Relaxed structures: In5P3As2

In In5P3As2, every P atom was replaced by N or Sb. Each began in the structure of In5P3As2, and the atoms and the lattice relaxed within its symmetry.

In5P3As2 (I-4m2), relaxed in SCAN (VASP):
{"group": "I-4m2", "cell": {"a": 4.22, "c": 29.843}, "sites": [["As", "4f", 0, 0.5, 0.6494], ["In", "2b", 0, 0, 0.5], ["In", "4e", 0, 0, 0.0975], ["In", "4e", 0, 0, 0.2987], ["P", "2c", 0, 0.5, 0.25], ["P", "4f", 0, 0.5, 0.0487]]}

In5P3As2 (I-4m2), relaxed in PBEsol (SIESTA):
{"group": "I-4m2", "cell": {"a": 4.245, "c": 29.94}, "sites": [["As", "4f", 0, 0.5, 0.6493], ["In", "2b", 0, 0, 0.5], ["In", "4e", 0, 0, 0.0973], ["In", "4e", 0, 0, 0.2987], ["P", "2c", 0, 0.5, 0.25], ["P", "4f", 0, 0.5, 0.0486]]}

In5N3As2 (I-4m2), relaxed in SCAN (VASP):
{"group": "I-4m2", "cell": {"a": 3.866, "c": 26.702}, "sites": [["As", "4f", 0, 0.5, 0.6447], ["In", "2b", 0, 0, 0.5], ["In", "4e", 0, 0, 0.0818], ["In", "4e", 0, 0, 0.2926], ["N", "2c", 0, 0.5, 0.25], ["N", "4f", 0, 0.5, 0.0397]]}

In5N3As2 (I-4m2), relaxed in PBEsol (SIESTA):
{"group": "I-4m2", "cell": {"a": 3.866, "c": 27.205}, "sites": [["As", "4f", 0, 0.5, 0.6448], ["In", "2b", 0, 0, 0.5], ["In", "4e", 0, 0, 0.0818], ["In", "4e", 0, 0, 0.2922], ["N", "2c", 0, 0.5, 0.25], ["N", "4f", 0, 0.5, 0.04]]}

In5Sb3As2 (I-4m2), relaxed in SCAN (VASP):
{"group": "I-4m2", "cell": {"a": 4.515, "c": 31.528}, "sites": [["As", "4f", 0, 0.5, 0.6512], ["In", "2b", 0, 0, 0.5], ["In", "4e", 0, 0, 0.1049], ["In", "4e", 0, 0, 0.3024], ["Sb", "2c", 0, 0.5, 0.25], ["Sb", "4f", 0, 0.5, 0.0524]]}

In5Sb3As2 (I-4m2), relaxed in PBEsol (SIESTA):
{"group": "I-4m2", "cell": {"a": 4.53, "c": 31.711}, "sites": [["As", "4f", 0, 0.5, 0.6514], ["In", "2b", 0, 0, 0.5], ["In", "4e", 0, 0, 0.1053], ["In", "4e", 0, 0, 0.3025], ["Sb", "2c", 0, 0.5, 0.25], ["Sb", "4f", 0, 0.5, 0.0526]]}
